Relaxed structures: Sr2ZrSnO6

The crystal structure of Sr2ZrSnO6 was changed from Amm2 to P4mm or I4/m. The composition was held, and the atoms and the lattice relaxed within each structure's symmetry.

Sr2ZrSnO6 (P4/mmm), unstable to distortion according to a learned potential, relaxed in PBE (VASP):
{"group": "P4/mmm", "cell": {"a": 4.156, "c": 8.242}, "sites": [["O", "2e", 0, 0.5, 0.5], ["O", "2f", 0, 0.5, 0], ["O", "2g", 0, 0, 0.2475], ["Sn", "1a", 0, 0, 0], ["Sr", "2h", 0.5, 0.5, 0.2457], ["Zr", "1b", 0, 0, 0.5]]}
